Relaxed structures: Cr2TaWN4

In Cr2TaWN4, every Ta atom was replaced by V or Nb. Each began in the structure of Cr2TaWN4, and the atoms and the lattice relaxed within its symmetry.

Cr2TaWN4 (P3m1), relaxed in r2SCAN (VASP):
{"group": "P3m1", "cell": {"a": 3.152, "c": 10.458}, "sites": [["Cr", "1c", "2/3", "1/3", 0.4701], ["Cr", "1c", "2/3", "1/3", 0.9557], ["N", "1a", 0, 0, 0.472], ["N", "1a", 0, 0, 0.9797], ["N", "1c", "2/3", "1/3", 0.263], ["N", "1c", "2/3", "1/3", 0.7706], ["Ta", "1a", 0, 0, 0.1754], ["W", "1a", 0, 0, 0.6635]]}

Cr2VWN4 (P3m1), relaxed in r2SCAN (VASP):
{"group": "P3m1", "cell": {"a": 3.158, "c": 9.771}, "sites": [["Cr", "1c", "2/3", "1/3", 0.457], ["Cr", "1c", "2/3", "1/3", 0.9801], ["N", "1a", 0, 0, 0.4609], ["N", "1a", 0, 0, 0.9894], ["N", "1c", "2/3", "1/3", 0.2356], ["N", "1c", "2/3", "1/3", 0.78], ["V", "1a", 0, 0, 0.1819], ["W", "1a", 0, 0, 0.6651]]}

Cr2VWN4 (P3m1), relaxed in PBEsol (VASP):
{"group": "P3m1", "cell": {"a": 3.18, "c": 9.272}, "sites": [["Cr", "1c", "2/3", "1/3", 0.4411], ["Cr", "1c", "2/3", "1/3", 0.995], ["N", "1a", 0, 0, 0.4498], ["N", "1a", 0, 0, 0.9944], ["N", "1c", "2/3", "1/3", 0.222], ["N", "1c", "2/3", "1/3", 0.7804], ["V", "1a", 0, 0, 0.2048], ["W", "1a", 0, 0, 0.6624]]}

Cr2NbWN4 (P3m1), relaxed in PBEsol (VASP):
{"group": "P3m1", "cell": {"a": 3.129, "c": 10.329}, "sites": [["Cr", "1c", "2/3", "1/3", 0.4672], ["Cr", "1c", "2/3", "1/3", 0.9584], ["N", "1a", 0, 0, 0.4703], ["N", "1a", 0, 0, 0.9775], ["N", "1c", "2/3", "1/3", 0.2655], ["N", "1c", "2/3", "1/3", 0.7713], ["Nb", "1a", 0, 0, 0.1763], ["W", "1a", 0, 0, 0.6636]]}
